EuCd2PSb (P3m1)

This crystal was derived from SrCd2PSb (P3m1; itself made from SrCd2P2 by substitution) by replacing Sr by Eu.

VASP relaxed the cell in PBEsol, with PBE PAW potentials (P, Cd, Sb, Eu), a 500 eV cutoff, Gaussian smearing of 0.1 eV. That geometry also served for r2SCAN (VASP). A copy was also relaxed with the machine-learned potential MACE-MPA-0.

Computing times, on virtual CPUs of a shared server
Method | k-points | One run
PBEsol (VASP) | 10×10×5 | 7.1 min on 4 CPUs
r2SCAN (VASP) | 10×10×5 | 26 min on 6 CPUs
MACE-MPA-0 | n/a | under 1 s on 1 CPU
One run is the wall time to compute the 5-atom cell from scratch, at fixed geometry with those k-points, plus any analysis of its bands, orbitals and charges, which differs between methods.

The density of states is a broadened average over interpolated bands, and can be 20% or more from the value at the Fermi level itself. The orbitals' densities at the program's own Fermi level add up to more than the PBEsol density of states. Two such values in three are over 10% too low, and some by half. The formation energy's elemental references include orthorhombic P. PBEsol: Without U the 4f levels lie too near the Fermi level. r2SCAN: Without U the 4f levels lie too near the Fermi level. The spins were started parallel, and another order may lie lower.

The crystal is trigonal (P3m1). Its primitive cell in extended XYZ format, in Å:
5
Lattice="2.2451 -3.8886 0 -4.4902 0 0 0 0 -7.2014" pbc="T T T"
P 0 -2.592 -5.475
Eu -2.245 -1.296 -6.997
Cd 0 -2.592 -2.759
Cd 0 0 -4.672
Sb 0 0 -1.7

Formation energy (eV/atom): PBEsol gives −0.534, MACE-MPA-0 gives −0.537
Spin moment per atom (μB): PBEsol gives 1.39, r2SCAN gives 1.39
Volume per atom (Å³): PBEsol gives 25.15, MACE-MPA-0 gives 26.82
Bulk modulus (GPa): MACE-MPA-0 gives 46
Density of states at E_F (states/eV per atom): PBEsol gives 0.28, r2SCAN gives 0.14

It has no band gap in PBEsol, and the states at the Fermi level are mainly Eu f.

At 0 K, MACE-MPA-0 finds no imaginary vibration in a supercell of 40 atoms.